Relaxed structures: Zr2InAl

Films of Zr2InAl with (100) faces were cut to different thicknesses. Each has the bulk's composition, and bare surfaces. Indices refer to the conventional cell of the ordered crystal (I4/mmm). On the tetragonal axes of the simpler crystal in which Al and In aren't told apart, (100) is of the type {110}. The in-plane lattice was held at the bulk's, and all atoms relaxed.

The (100) surface of Zr2InAl (I4/mmm), 4.3 Å film, relaxed in r2SCAN:
8
Lattice="8.6811 0 0 0 4.358 0 0 0 15.1597" pbc="T T F"
In 4.341 2.179 6.336
Zr 2.033 0 6.504
Zr 6.648 0 6.504
Al 0 2.179 6.854
Al 4.341 0 8.306
Zr 2.307 2.179 8.656
Zr 6.374 2.179 8.656
In 0 0 8.824

The (100) surface of Zr2InAl (I4/mmm), 4.3 Å film, relaxed in PBEsol:
8
Lattice="8.6004 0 0 0 4.3168 0 0 0 15.1597" pbc="T T F"
In 4.3 2.158 6.344
Zr 2.025 0 6.519
Zr 6.576 0 6.519
Al 0 2.158 6.831
Al 4.3 0 8.329
Zr 2.276 2.158 8.641
Zr 6.325 2.158 8.641
In 0 0 8.816

The (100) surface of Zr2InAl (I4/mmm), 6.5 Å film, relaxed in r2SCAN:
12
Lattice="8.6811 0 0 0 4.358 0 0 0 17.3194" pbc="T T F"
In 4.341 2.179 6.341
Zr 2.155 0 6.512
Zr 6.526 0 6.512
Al 0 2.179 6.624
In 0 0 8.66
Al 4.341 0 8.66
Zr 2.297 2.179 8.66
Zr 6.384 2.179 8.66
Al 0 2.179 10.695
Zr 2.155 0 10.807
Zr 6.526 0 10.807
In 4.341 2.179 10.978

The (100) surface of Zr2InAl (I4/mmm), 6.5 Å film, relaxed in PBEsol:
12
Lattice="8.6004 0 0 0 4.3168 0 0 0 17.3194" pbc="T T F"
In 4.3 2.158 6.362
Zr 2.135 0 6.543
Zr 6.466 0 6.543
Al 0 2.158 6.629
In 0 0 8.66
Al 4.3 0 8.66
Zr 2.272 2.158 8.66
Zr 6.329 2.158 8.66
Al 0 2.158 10.691
Zr 2.135 0 10.777
Zr 6.466 0 10.777
In 4.3 2.158 10.957

The (100) surface of Zr2InAl (I4/mmm), 8.6 Å film, relaxed in r2SCAN:
16
Lattice="8.6811 0 0 0 4.358 0 0 0 19.4791" pbc="T T F"
In 4.341 2.179 6.391
Zr 2.124 0 6.485
Zr 6.557 0 6.485
Al 0 2.179 6.567
Al 4.341 0 8.534
In 0 0 8.644
Zr 2.201 2.179 8.661
Zr 6.48 2.179 8.661
Zr 2.14 0 10.818
Zr 6.541 0 10.818
In 4.341 2.179 10.835
Al 0 2.179 10.945
Al 4.341 0 12.912
Zr 2.217 2.179 12.994
Zr 6.465 2.179 12.994
In 0 0 13.088

The (100) surface of Zr2InAl (I4/mmm), 8.6 Å film, relaxed in PBEsol:
16
Lattice="8.6004 0 0 0 4.3168 0 0 0 19.4791" pbc="T T F"
In 4.3 2.158 6.417
Zr 2.115 0 6.527
Zr 6.486 0 6.527
Al 0 2.158 6.589
Al 4.3 0 8.557
In 0 0 8.654
Zr 2.182 2.158 8.673
Zr 6.418 2.158 8.673
Zr 2.118 0 10.806
Zr 6.482 0 10.806
In 4.3 2.158 10.825
Al 0 2.158 10.922
Al 4.3 0 12.89
Zr 2.185 2.158 12.952
Zr 6.415 2.158 12.952
In 0 0 13.062
